Relaxed structures from a DFT study of Ta on Y's site in YOF (R-3m)

They can include metastable forms and reference structures, such as a clean host or a free molecule. Learned potentials proposed many of the starting structures, and made any amorphous part.

A periodic cell (F22O22TaY21, charge +2), relaxed in r2SCAN:
66
Lattice="7.5924 -6.5752 0 -7.5924 -2.1917 6.2998 -1.8981 -7.6711 -6.2998" pbc="T T T"
F -0.038 -8.776 -5.592
Y 3.766 -13.138 -4.642
Y -1.892 -9.875 -4.616
Y 1.877 -9.873 -4.534
O 3.786 -11.049 -3.958
O 1.83 -7.635 -3.959
O 1.965 -14.187 -3.937
O -0.054 -10.931 -3.914
O -1.916 -7.648 -3.943
O -0.013 -13.179 -2.276
O -5.731 -9.877 -2.319
O 1.948 -9.869 -2.3
O 5.694 -9.796 -2.348
O -1.886 -9.553 -2.179
O -3.539 -6.726 -2.155
O -0.257 -6.748 -2.17
Ta -1.903 -7.67 -1.923
Y 5.697 -7.633 -1.776
Y -3.867 -10.975 -1.686
Y 0.074 -10.978 -1.682
Y 3.848 -10.913 -1.706
Y -5.718 -7.722 -1.698
Y 1.932 -7.711 -1.689
Y -0.019 -4.335 -1.708
F 1.988 -12.087 -0.78
F -1.919 -11.933 -0.773
F 1.796 -5.525 -0.789
F -5.707 -12.031 -0.672
F -7.576 -8.786 -0.663
F 3.807 -8.776 -0.684
F -1.876 -5.274 -0.651
F -0.01 -2.208 -0.686
F -3.952 -8.882 -0.63
F 0.184 -8.887 -0.609
F -1.891 -7.656 0.166
F -1.891 -14.215 0.644
F 0.027 -11.111 0.7
F 5.718 -7.662 0.684
F -5.74 -7.639 0.697
F 1.986 -7.605 0.733
F -3.804 -4.352 0.736
F 3.714 -4.384 0.677
F 0.06 -4.345 0.719
F -3.825 -11.038 0.772
Y -1.897 -12.06 1.728
Y -7.587 -8.757 1.67
Y -3.832 -8.791 1.723
Y 0.031 -8.771 1.709
Y 3.808 -8.751 1.749
Y -5.68 -5.495 1.75
Y -1.9 -5.438 1.726
Y 1.887 -5.475 1.77
O -1.887 -9.799 2.21
O -3.748 -6.616 2.243
O -0.051 -6.588 2.244
O 1.885 -9.86 2.272
O -7.597 -6.663 2.371
O -1.831 -3.253 2.356
O -3.801 -8.785 4.006
O -0.002 -8.748 4.012
O -5.688 -5.476 3.991
O -1.932 -5.474 4.012
Y -3.814 -6.589 4.542
Y -0.032 -6.563 4.539
Y -5.712 -3.291 4.545
F -1.927 -7.652 5.637

A periodic cell (F22O22TaY21), relaxed in r2SCAN:
66
Lattice="7.5924 -6.5752 0 -7.5924 -2.1917 6.2998 -1.8981 -7.6711 -6.2998" pbc="T T T"
F 0.007 -8.791 -5.626
Y 3.776 -13.191 -4.582
Y -1.944 -9.862 -4.576
Y 1.884 -9.864 -4.554
O -1.809 -7.604 -4.129
O 1.887 -14.182 -3.965
O 3.78 -10.99 -4.013
O 1.884 -7.649 -3.969
O -0.014 -10.932 -3.947
O 0.009 -13.158 -2.252
O -5.725 -9.878 -2.253
O 1.933 -9.862 -2.305
O 5.692 -9.846 -2.327
O -0.301 -6.769 -2.292
O -1.764 -9.737 -2.194
O -3.619 -6.523 -2.194
Ta -2.172 -7.834 -2.139
Y 0.077 -10.967 -1.685
Y -3.811 -10.949 -1.744
Y 3.828 -10.897 -1.697
Y -5.665 -7.691 -1.738
Y 1.828 -7.697 -1.708
Y 5.683 -7.664 -1.739
Y -0.065 -4.444 -1.711
F -3.679 -8.708 -0.777
F 1.781 -5.548 -0.771
F 1.955 -12.072 -0.715
F -5.674 -12.05 -0.68
F -1.917 -11.974 -0.721
F -7.566 -8.759 -0.672
F 3.781 -8.764 -0.681
F -0.049 -2.215 -0.661
F -1.896 -5.242 -0.557
F 0.227 -8.9 -0.535
F -1.881 -14.195 0.652
F 0.008 -11.077 0.73
F -3.817 -10.91 0.689
F -5.626 -7.689 0.655
F -1.897 -7.669 0.722
F 5.664 -7.685 0.673
F 1.969 -7.612 0.75
F 0.069 -4.36 0.729
F 3.716 -4.396 0.666
F -3.857 -4.346 0.744
Y -1.901 -12.07 1.732
Y -7.534 -8.752 1.691
Y -0.007 -8.744 1.737
Y -1.904 -5.517 1.731
Y -3.766 -8.754 1.765
Y 3.814 -8.744 1.787
Y -5.693 -5.463 1.779
Y 1.878 -5.457 1.778
O -1.889 -9.87 2.294
O 1.879 -9.849 2.324
O -7.574 -6.635 2.34
O -3.814 -6.57 2.321
O 0.002 -6.569 2.319
O -1.877 -3.338 2.313
O -3.803 -8.77 4.021
O -5.725 -5.484 4.044
O -1.913 -5.489 4.039
O -0.02 -8.753 4.052
Y -3.817 -6.573 4.581
Y -0.009 -6.561 4.584
Y -5.729 -3.3 4.587
F -1.921 -7.67 5.665

A periodic cell (F22O22TaY21, atomic moments summing to 1.6 μB), relaxed in r2SCAN:
66
Lattice="7.5924 -6.5752 0 -7.5924 -2.1917 6.2998 -1.8981 -7.6711 -6.2998" pbc="T T T"
F -0.006 -8.773 -5.597
Y 3.807 -13.16 -4.54
Y 1.894 -9.864 -4.548
Y -1.899 -9.845 -4.541
O -0.012 -10.951 -3.975
O 3.794 -10.977 -3.985
O -1.902 -7.668 -3.996
O 1.883 -7.661 -3.987
O -0.003 -13.152 -2.279
O -5.706 -9.868 -2.283
O 1.91 -9.867 -2.281
O 5.692 -9.844 -2.296
O -1.894 -9.78 -2.243
O -3.72 -6.616 -2.238
O -0.081 -6.623 -2.243
Ta -1.905 -7.678 -1.777
Y 3.818 -10.97 -1.714
Y -3.798 -10.941 -1.718
Y 0.002 -10.939 -1.713
Y -5.679 -7.68 -1.709
Y 1.879 -7.68 -1.718
Y 5.688 -7.659 -1.729
Y -0.02 -4.398 -1.714
F -5.695 -12.051 -0.671
F 1.916 -12.06 -0.694
F -1.907 -12.029 -0.69
F -7.594 -8.771 -0.666
F -3.801 -8.774 -0.689
F 0.016 -8.78 -0.677
F 3.796 -8.772 -0.669
F 1.875 -5.488 -0.7
F -1.896 -5.443 -0.683
F -0.004 -2.196 -0.672
F -1.895 -7.66 0.549
F -1.898 -14.237 0.693
F -3.807 -10.969 0.713
F 0.007 -10.988 0.7
F -5.699 -7.669 0.698
F 1.915 -7.657 0.705
F 5.695 -7.667 0.697
F -3.796 -4.379 0.711
F 0.012 -4.378 0.707
F 3.773 -4.386 0.699
Y -1.9 -12.055 1.744
Y -3.799 -8.765 1.726
Y -0.004 -8.762 1.719
Y 3.797 -8.764 1.748
Y -5.693 -5.485 1.749
Y -1.895 -5.48 1.725
Y -7.609 -8.777 1.758
Y 1.897 -5.476 1.754
O 1.889 -9.861 2.295
O -1.899 -9.842 2.281
O -7.596 -6.594 2.321
O -3.781 -6.584 2.292
O -0.013 -6.582 2.292
O 3.81 -6.564 2.325
O -1.886 -3.279 2.314
O -3.8 -8.77 4.013
O -0.006 -8.764 4.014
O -5.693 -5.483 4.012
O -1.9 -5.475 4.014
Y -3.795 -6.576 4.573
Y -0.004 -6.573 4.573
Y -5.706 -3.29 4.573
F -1.904 -7.664 5.635

A periodic cell (F22O22TaY21, charge -2), relaxed in r2SCAN:
66
Lattice="7.5924 -6.5752 0 -7.5924 -2.1917 6.2998 -1.8981 -7.6711 -6.2998" pbc="T T T"
F 0.144 -8.882 -5.748
Y -1.927 -9.889 -4.595
Y 1.888 -9.872 -4.585
Y 3.925 -13.216 -4.41
O -1.659 -7.799 -4.35
O 3.743 -10.952 -4.009
O -0.039 -10.95 -3.974
O 1.899 -7.647 -4.018
O -0.027 -13.123 -2.26
O -5.743 -9.877 -2.29
O 1.885 -9.85 -2.346
O 5.684 -9.824 -2.255
O -1.863 -9.621 -2.307
O -0.141 -6.736 -2.312
Ta -2.119 -7.515 -2.2
O -3.892 -6.528 -1.88
Y -3.789 -10.875 -1.766
Y -0.071 -4.455 -1.753
Y -0.023 -10.883 -1.724
Y 3.789 -10.945 -1.734
Y -5.714 -7.682 -1.722
Y 1.846 -7.691 -1.744
Y 5.673 -7.64 -1.712
F -5.586 -12.055 -0.759
F -1.939 -11.93 -0.768
F 1.79 -5.526 -0.765
F -7.607 -8.774 -0.678
F -3.819 -8.821 -0.661
F 3.735 -8.767 -0.688
F -1.863 -5.528 -0.698
F -0.026 -2.203 -0.688
F 1.786 -11.921 -0.627
F 0.227 -8.887 -0.548
F -1.865 -14.135 0.627
F 3.654 -4.346 0.627
F -3.794 -10.97 0.716
F 5.639 -7.707 0.659
F -5.694 -7.63 0.665
F 1.952 -7.602 0.725
F -3.769 -4.379 0.686
F -0.007 -4.4 0.672
F -0.098 -11.006 0.764
F -1.902 -7.693 0.779
Y -3.781 -8.76 1.723
Y -0.034 -8.765 1.723
Y -7.575 -8.726 1.708
Y -5.699 -5.454 1.737
Y -1.905 -5.521 1.716
Y -1.93 -12.095 1.789
Y 3.81 -8.713 1.759
Y 1.904 -5.464 1.763
O -1.925 -9.87 2.33
O 1.888 -9.851 2.267
O -7.558 -6.558 2.324
O -3.823 -6.564 2.3
O 0.013 -6.575 2.296
O 3.767 -6.529 2.325
O -1.908 -3.325 2.3
O -3.812 -8.755 4.022
O -0.012 -8.761 4.018
O -5.706 -5.478 4.031
O -1.889 -5.497 3.981
Y -3.796 -6.563 4.577
Y -0.018 -6.558 4.568
Y -5.717 -3.305 4.559
F -1.898 -7.655 5.647

A periodic cell (F22O22TaY21, charge -2, atomic moments summing to 1.6 μB), relaxed in r2SCAN:
66
Lattice="7.5924 -6.5752 0 -7.5924 -2.1917 6.2998 -1.8981 -7.6711 -6.2998" pbc="T T T"
F 0.021 -8.794 -5.679
Y -1.831 -9.889 -4.575
Y 3.727 -13.106 -4.547
Y 1.86 -9.824 -4.509
O -2.007 -7.602 -4.119
O 0.049 -11.064 -4.03
O 3.81 -10.92 -4.032
O -3.975 -6.489 -2.357
O 0.024 -13.18 -2.285
O 5.708 -9.833 -2.312
Ta -1.239 -8.053 -2.32
O -1.954 -9.952 -2.228
O 2.001 -9.911 -2.247
O 0.047 -6.484 -2.213
Y 0.06 -10.952 -1.769
Y 1.915 -7.719 -1.785
Y -3.829 -10.961 -1.715
Y 3.852 -11.019 -1.729
Y -5.65 -7.68 -1.735
Y 5.683 -7.663 -1.727
Y -0.023 -4.356 -1.708
F -5.694 -12.052 -0.68
F -1.864 -12.077 -0.698
F -7.579 -8.791 -0.671
F 3.814 -8.751 -0.684
F 1.94 -5.487 -0.68
F -0.003 -2.186 -0.673
F 1.858 -12.044 -0.63
F -3.967 -8.854 -0.621
F -0.042 -8.769 -0.581
F -1.89 -5.277 -0.584
F -1.888 -14.233 0.663
F -3.75 -11.005 0.669
F -0.015 -10.958 0.696
F 1.88 -7.705 0.651
F 5.688 -7.689 0.666
F -5.716 -7.628 0.706
F -3.852 -4.373 0.709
F 0.069 -4.384 0.704
F 3.805 -4.374 0.671
F -1.895 -7.635 0.832
Y -1.898 -12.058 1.723
Y -7.54 -8.809 1.719
Y 3.803 -8.792 1.714
Y -3.74 -8.728 1.681
Y -0.03 -8.749 1.744
Y -5.725 -5.478 1.741
Y -1.898 -5.49 1.718
Y 1.908 -5.527 1.728
O -5.58 -9.83 2.234
O -1.891 -9.87 2.298
O 1.866 -9.859 2.292
O -7.602 -6.583 2.308
O 0.016 -6.564 2.316
O 3.771 -6.629 2.251
O -3.823 -6.539 2.308
O -1.891 -3.295 2.28
O -3.774 -8.755 3.997
O -0.007 -8.757 4.027
O -5.703 -5.465 4.028
O -1.898 -5.492 4.019
O -3.819 -2.223 3.969
Y -5.699 -3.28 4.548
Y -3.803 -6.578 4.566
Y 0.013 -6.556 4.583
F -1.906 -7.666 5.611

A periodic cell (F22O22TaY21, charge -4), relaxed in r2SCAN:
66
Lattice="7.5924 -6.5752 0 -7.5924 -2.1917 6.2998 -1.8981 -7.6711 -6.2998" pbc="T T T"
F 0.144 -8.891 -5.733
Y -1.938 -9.904 -4.592
Y 1.905 -9.855 -4.575
Y 3.94 -13.237 -4.379
O -1.641 -7.816 -4.319
O 1.898 -14.185 -3.961
O 3.745 -10.976 -3.996
O -0.012 -10.928 -3.954
O 1.882 -7.646 -3.998
O -0.02 -13.129 -2.255
O -5.728 -9.856 -2.291
O 1.902 -9.861 -2.326
O 5.694 -9.801 -2.286
O -1.832 -9.658 -2.29
O -0.19 -6.734 -2.278
Ta -2.122 -7.572 -2.166
O 3.662 -6.62 -2.219
Y -3.777 -10.85 -1.76
O -3.854 -6.519 -1.829
Y -0.01 -10.915 -1.703
Y 3.83 -10.92 -1.703
Y -5.704 -7.672 -1.707
Y 1.811 -7.703 -1.714
Y -0.057 -4.408 -1.725
F -5.59 -12.042 -0.756
F 1.748 -5.531 -0.758
F -1.921 -11.917 -0.724
F -7.571 -8.78 -0.655
F -3.791 -8.8 -0.665
F 3.758 -8.779 -0.682
F -0.021 -2.221 -0.672
F 1.797 -11.942 -0.636
F -1.85 -5.335 -0.606
F 0.237 -8.92 -0.495
F -1.852 -14.171 0.621
F -1.894 -7.651 0.556
F 5.652 -7.695 0.649
F 3.648 -4.32 0.589
F -3.823 -10.971 0.719
F -5.692 -7.633 0.668
F 2.01 -7.585 0.708
F 0.06 -4.364 0.708
F -3.822 -4.348 0.698
F -0.075 -11.05 0.76
Y -7.556 -8.733 1.713
Y -5.731 -5.413 1.747
Y -1.926 -12.127 1.77
Y -3.684 -8.684 1.793
Y -0.13 -8.703 1.796
Y 3.815 -8.721 1.751
Y -1.893 -5.617 1.778
Y 1.949 -5.436 1.754
O -1.926 -9.979 2.247
O -3.907 -6.492 2.246
O 0.12 -6.523 2.237
O 1.884 -9.822 2.275
O -7.562 -6.589 2.345
O -1.911 -3.321 2.288
O -5.7 -5.487 4.031
O -1.856 -5.343 4.043
O 0.099 -8.828 4.081
Y -1.92 -9.712 4.51
Y -3.673 -6.611 4.503
Y -0.103 -6.626 4.501
Y -5.665 -3.335 4.566
F -1.896 -7.644 5.742

A periodic cell (F22O22TaY21, charge -3, atomic moments summing to 0.8 μB), relaxed in r2SCAN:
66
Lattice="7.5924 -6.5752 0 -7.5924 -2.1917 6.2998 -1.8981 -7.6711 -6.2998" pbc="T T T"
F 0.111 -8.858 -5.73
Y -1.939 -9.881 -4.569
Y 1.882 -9.851 -4.605
Y 3.855 -13.186 -4.507
O -1.723 -7.763 -4.368
O -0.015 -10.956 -4.007
O 3.707 -10.936 -4.042
O 1.918 -7.646 -4.037
O 1.905 -9.847 -2.359
O -0.023 -13.131 -2.272
O 5.683 -9.804 -2.252
O -1.75 -9.69 -2.303
Ta -2.24 -7.45 -2.334
O -0.048 -6.795 -2.308
O -3.923 -6.501 -1.935
Y -3.741 -10.779 -1.787
Y -0.126 -4.54 -1.772
Y 0.004 -10.894 -1.733
Y 3.809 -10.929 -1.75
Y -5.703 -7.717 -1.749
Y 1.86 -7.704 -1.736
Y 5.683 -7.641 -1.721
F -5.597 -12.037 -0.752
F -1.93 -11.946 -0.775
F 1.797 -5.52 -0.751
F -7.611 -8.774 -0.678
F 3.753 -8.773 -0.681
F -0.035 -2.194 -0.682
F 1.812 -11.918 -0.617
F -3.88 -8.823 -0.575
F -1.89 -5.501 -0.616
F 0.26 -8.916 -0.528
F -1.867 -14.133 0.598
F 5.627 -7.697 0.626
F 3.681 -4.353 0.608
F -3.767 -10.978 0.71
F -5.718 -7.613 0.666
F 1.953 -7.61 0.722
F -3.782 -4.364 0.701
F -0.008 -4.391 0.67
F -0.101 -11.023 0.768
F -1.898 -7.703 0.816
Y -3.775 -8.765 1.736
Y -0.031 -8.772 1.72
Y -7.585 -8.717 1.73
Y -1.912 -5.521 1.728
Y 1.885 -5.453 1.741
Y -5.701 -5.448 1.737
Y -1.932 -12.13 1.795
Y 3.837 -8.695 1.777
O -1.919 -9.882 2.332
O 1.88 -9.849 2.274
O -7.541 -6.557 2.317
O -3.831 -6.564 2.298
O 0.012 -6.574 2.289
O 3.722 -6.502 2.289
O -1.9 -3.347 2.285
O -0.015 -8.751 4.016
O -3.802 -8.744 4.034
O -5.715 -5.486 4.033
O -1.893 -5.491 3.986
O -3.879 -2.225 4.013
Y -3.803 -6.541 4.568
Y -0.014 -6.539 4.556
Y -5.733 -3.32 4.565
F -1.893 -7.647 5.64

A periodic cell (F22O22TaY21, charge -1, atomic moments summing to 0.8 μB), relaxed in r2SCAN:
66
Lattice="7.5924 -6.5752 0 -7.5924 -2.1917 6.2998 -1.8981 -7.6711 -6.2998" pbc="T T T"
F 0.081 -8.862 -5.708
Y -1.911 -9.914 -4.626
Y 1.875 -9.843 -4.581
Y 3.896 -13.129 -4.49
O -1.785 -7.787 -4.317
O 1.929 -14.217 -3.966
O -0.061 -10.958 -3.972
O 3.721 -10.954 -4.001
O 1.892 -7.646 -4.019
O -0.008 -13.124 -2.26
O -5.74 -9.862 -2.321
O 1.889 -9.86 -2.339
O -1.937 -9.486 -2.33
O -0.032 -6.712 -2.273
O 5.676 -9.834 -2.226
Ta -1.972 -7.364 -2.215
O -3.865 -6.652 -2.071
Y -0.046 -4.43 -1.752
Y 3.799 -10.982 -1.748
Y -3.805 -10.884 -1.731
Y -0.025 -10.866 -1.718
Y -5.754 -7.696 -1.685
Y 1.902 -7.698 -1.728
Y 5.683 -7.646 -1.709
F -1.929 -11.899 -0.83
F -1.891 -5.657 -0.78
F -5.624 -12.036 -0.736
F 1.855 -11.952 -0.672
F -7.616 -8.782 -0.665
F 3.739 -8.796 -0.687
F 1.837 -5.489 -0.722
F -0.016 -2.205 -0.693
F -4.002 -8.898 -0.568
F 0.204 -8.87 -0.564
F -1.874 -14.11 0.606
F -0.067 -4.42 0.646
F -3.769 -11.026 0.738
F -0.082 -11.022 0.72
F 5.64 -7.715 0.672
F -5.75 -7.594 0.691
F 1.961 -7.603 0.729
F -3.714 -4.402 0.669
F 3.723 -4.358 0.673
F -1.912 -7.704 0.786
Y -3.784 -8.769 1.732
Y -0.039 -8.769 1.719
Y -7.613 -8.707 1.725
Y 3.793 -8.74 1.737
Y -5.696 -5.463 1.737
Y -1.905 -5.522 1.748
Y -1.918 -12.1 1.815
Y 1.922 -5.482 1.768
O -1.912 -9.884 2.336
O 1.887 -9.86 2.254
O -3.823 -6.572 2.309
O 0.02 -6.568 2.296
O -7.549 -6.536 2.328
O -1.888 -3.292 2.331
O -3.794 -8.757 4.041
O -0.01 -8.754 4.018
O -5.705 -5.469 4.031
O -1.903 -5.496 3.995
Y -3.81 -6.566 4.578
Y -0.01 -6.552 4.555
Y -5.713 -3.295 4.554
F -1.889 -7.651 5.675

A periodic cell (F22O22TaY21, charge -1, atomic moments summing to 2.2 μB), relaxed in r2SCAN:
66
Lattice="7.5924 -6.5752 0 -7.5924 -2.1917 6.2998 -1.8981 -7.6711 -6.2998" pbc="T T T"
F 0.069 -8.826 -5.676
Y -1.905 -9.883 -4.598
Y 1.899 -9.853 -4.595
Y 3.789 -13.16 -4.547
O -1.807 -7.7 -4.286
O -0.029 -10.965 -4.012
O 3.764 -10.971 -4.005
O 1.92 -7.65 -4.034
O 1.9 -9.848 -2.36
O -0.003 -13.132 -2.263
O -5.746 -9.874 -2.3
O -1.777 -9.601 -2.318
Ta -2.157 -7.448 -2.261
O -0.058 -6.755 -2.314
O 5.682 -9.866 -2.249
O -3.928 -6.496 -2.134
Y -3.765 -10.831 -1.751
Y -0.007 -10.879 -1.728
Y 3.763 -10.912 -1.716
Y -5.718 -7.697 -1.715
Y 1.864 -7.691 -1.728
Y 5.688 -7.659 -1.715
Y -0.053 -4.478 -1.736
F -1.923 -11.923 -0.803
F -1.929 -5.656 -0.775
F -5.633 -12.033 -0.725
F -7.603 -8.781 -0.671
F 3.747 -8.776 -0.678
F 1.825 -5.502 -0.716
F -0.021 -2.206 -0.677
F 1.855 -11.931 -0.634
F -3.915 -8.821 -0.569
F 0.252 -8.908 -0.531
F -1.874 -14.129 0.628
F -3.764 -11.002 0.72
F 5.64 -7.7 0.661
F -5.736 -7.601 0.678
F 1.953 -7.613 0.738
F -3.726 -4.378 0.691
F -0.068 -4.414 0.652
F 3.751 -4.375 0.664
F -0.078 -11.044 0.753
F -1.9 -7.697 0.815
Y -3.765 -8.76 1.744
Y -0.026 -8.762 1.725
Y -7.547 -8.746 1.704
Y -5.718 -5.469 1.749
Y -1.908 -5.518 1.742
Y -1.915 -12.079 1.78
Y 3.804 -8.741 1.756
Y 1.89 -5.478 1.76
O -1.906 -9.888 2.339
O 1.889 -9.867 2.276
O -7.583 -6.601 2.343
O -3.833 -6.562 2.309
O 0.013 -6.565 2.308
O 3.776 -6.539 2.306
O -1.869 -3.295 2.322
O -3.794 -8.753 4.042
O -0.012 -8.755 4.028
O -5.726 -5.488 4.038
O -1.904 -5.482 3.997
Y -3.807 -6.556 4.57
Y -0.008 -6.544 4.568
Y -5.719 -3.304 4.562
F -1.894 -7.656 5.665

A periodic cell (F22O22TaY21, charge +1, atomic moments summing to 0.8 μB), relaxed in r2SCAN:
66
Lattice="7.5924 -6.5752 0 -7.5924 -2.1917 6.2998 -1.8981 -7.6711 -6.2998" pbc="T T T"
F -0.019 -8.78 -5.602
Y 3.78 -13.155 -4.6
Y 1.887 -9.869 -4.553
Y -1.898 -9.847 -4.577
O 1.934 -14.204 -3.963
O 3.789 -11.042 -3.961
O -0.045 -10.942 -3.953
O -1.911 -7.639 -3.997
O 1.868 -7.643 -3.984
O -0.016 -13.16 -2.279
O -5.728 -9.869 -2.323
O 1.932 -9.87 -2.317
O 5.691 -9.819 -2.322
O -1.897 -9.558 -2.259
O -0.124 -6.756 -2.173
O -3.674 -6.741 -2.162
Ta -1.899 -7.55 -1.889
Y 5.701 -7.645 -1.758
Y -3.818 -10.925 -1.715
Y 0.015 -10.928 -1.708
Y 3.817 -10.946 -1.719
Y -5.722 -7.709 -1.699
Y 1.927 -7.71 -1.7
Y -0.007 -4.359 -1.71
F -1.919 -11.939 -0.77
F -1.887 -5.411 -0.752
F 1.94 -12.052 -0.747
F -5.687 -12.024 -0.687
F -7.588 -8.785 -0.658
F 3.796 -8.795 -0.684
F 1.838 -5.497 -0.749
F -0.001 -2.21 -0.693
F -3.972 -8.896 -0.595
F 0.186 -8.897 -0.587
F -1.894 -7.628 0.325
F -1.884 -14.191 0.653
F 0.001 -11.096 0.714
F 5.701 -7.669 0.676
F -5.743 -7.627 0.701
F 1.972 -7.612 0.721
F -3.775 -4.383 0.707
F 0.007 -4.372 0.697
F 3.739 -4.374 0.679
F -3.802 -11.048 0.769
Y -1.898 -12.062 1.742
Y -7.59 -8.771 1.708
Y -3.81 -8.782 1.713
Y 0.013 -8.769 1.703
Y 3.802 -8.756 1.74
Y -5.689 -5.492 1.741
Y -1.899 -5.464 1.725
Y 1.89 -5.473 1.76
O -1.887 -9.815 2.241
O 1.887 -9.864 2.265
O -3.765 -6.606 2.265
O -0.034 -6.589 2.261
O -1.856 -3.265 2.331
O -7.593 -6.649 2.37
O -3.79 -8.777 4.018
O 0.001 -8.752 4.013
O -5.686 -5.478 3.994
O -1.913 -5.471 4.002
Y -0.019 -6.561 4.548
Y -5.705 -3.291 4.548
Y -3.798 -6.577 4.553
F -1.908 -7.651 5.646

A periodic cell (F22O22TaY21, charge +2), relaxed in r2SCAN:
66
Lattice="7.5924 -6.5752 0 -7.5924 -2.1917 6.2998 -1.8981 -7.6711 -6.2998" pbc="T T T"
F -0.052 -8.779 -5.622
Y 3.75 -13.139 -4.675
Y -1.903 -9.888 -4.649
Y 1.864 -9.877 -4.568
O 1.954 -14.193 -3.96
O 3.774 -11.039 -4.008
O -1.944 -7.669 -3.971
O 1.807 -7.64 -3.979
O -0.057 -10.938 -3.948
O 5.684 -9.794 -2.391
O -0.023 -13.182 -2.303
O -5.731 -9.876 -2.328
O 1.939 -9.875 -2.336
O -1.874 -9.579 -2.215
O -0.304 -6.764 -2.186
O -3.55 -6.696 -2.201
Ta -1.943 -7.693 -1.95
Y 5.686 -7.636 -1.804
Y -3.872 -10.982 -1.718
Y 0.066 -10.98 -1.711
Y 3.838 -10.911 -1.744
Y -5.729 -7.717 -1.726
Y 1.916 -7.72 -1.711
Y -0.036 -4.345 -1.739
F 1.98 -12.093 -0.803
F -1.932 -11.947 -0.789
F 1.777 -5.536 -0.831
F -5.72 -12.042 -0.7
F -7.591 -8.787 -0.691
F -3.866 -8.821 -0.709
F 3.792 -8.783 -0.711
F -1.898 -5.22 -0.657
F -0.023 -2.219 -0.715
F 0.211 -8.919 -0.616
F -1.84 -7.62 0.135
F -1.903 -14.23 0.622
F 5.701 -7.665 0.648
F 3.698 -4.398 0.642
F 0.018 -11.127 0.677
F -3.849 -11.005 0.723
F -5.737 -7.668 0.661
F 1.981 -7.602 0.709
F -3.828 -4.355 0.72
F 0.061 -4.356 0.695
Y -7.609 -8.767 1.647
Y -1.907 -12.06 1.69
Y -3.852 -8.798 1.703
Y 0.021 -8.77 1.684
Y 3.799 -8.756 1.724
Y -5.689 -5.497 1.72
Y 1.877 -5.479 1.74
Y -1.909 -5.442 1.693
O -1.901 -9.797 2.172
O -3.757 -6.624 2.211
O -0.058 -6.59 2.225
O 1.876 -9.859 2.251
O -7.604 -6.678 2.341
O -1.844 -3.256 2.326
O -3.815 -8.794 3.975
O -0.014 -8.756 3.988
O -5.701 -5.481 3.96
O -1.944 -5.475 3.984
Y -3.826 -6.593 4.511
Y -0.045 -6.571 4.513
Y -5.723 -3.295 4.518
F -1.939 -7.653 5.603

A periodic cell (F22O22TaY21, charge -1, atomic moments summing to 0.8 μB), relaxed in r2SCAN:
66
Lattice="7.5924 -6.5752 0 -7.5924 -2.1917 6.2998 -1.8981 -7.6711 -6.2998" pbc="T T T"
F -0.027 -8.77 -5.598
Y 3.739 -13.169 -4.599
Y -1.961 -9.891 -4.596
Y 1.889 -9.866 -4.534
O 3.785 -10.996 -3.972
O -0.034 -10.926 -3.958
O 1.93 -7.71 -4.003
O -1.83 -7.616 -4.013
O 1.92 -9.88 -2.278
O 5.671 -9.847 -2.293
O 0.192 -6.474 -2.323
O -0.004 -13.141 -2.244
O -5.788 -9.913 -2.237
O -1.882 -9.874 -2.231
Ta -2.519 -8.032 -2.174
O -3.794 -6.552 -2.238
Y -3.871 -10.97 -1.744
Y 0.047 -10.951 -1.679
Y 3.824 -10.929 -1.68
Y -5.722 -7.724 -1.727
Y 1.857 -7.671 -1.685
Y 5.667 -7.675 -1.733
Y -0.041 -4.43 -1.71
F -5.726 -12.068 -0.663
F 1.905 -12.068 -0.673
F -1.927 -12.037 -0.694
F -7.614 -8.76 -0.676
F 0.136 -8.847 -0.59
F 3.801 -8.785 -0.639
F 1.927 -5.438 -0.598
F -1.92 -5.315 -0.581
F -0.054 -2.18 -0.645
F -3.776 -8.742 -0.515
F -1.919 -14.248 0.687
F -3.814 -10.997 0.681
F -0.025 -11 0.704
F -5.714 -7.67 0.704
F 5.668 -7.662 0.672
F 1.92 -7.642 0.732
F -3.875 -4.372 0.742
F 0.021 -4.358 0.719
F 3.792 -4.362 0.73
F -1.906 -7.673 0.896
Y -1.923 -12.073 1.743
Y -0.032 -8.74 1.724
Y -1.933 -5.531 1.727
Y -3.787 -8.765 1.795
Y -7.531 -8.739 1.799
Y 3.801 -8.748 1.796
Y -5.73 -5.457 1.768
Y 1.863 -5.452 1.773
O -1.915 -9.894 2.312
O 1.856 -9.845 2.321
O -3.862 -6.569 2.34
O 0.008 -6.55 2.333
O -7.626 -6.547 2.293
O 3.731 -6.535 2.308
O -1.923 -3.358 2.284
O -0.05 -8.75 4.037
O -5.743 -5.47 4.044
O -1.936 -5.496 4.035
O -3.805 -8.764 4.059
Y -3.843 -6.569 4.591
Y -0.019 -6.555 4.59
Y -5.769 -3.292 4.595
F -1.932 -7.663 5.658
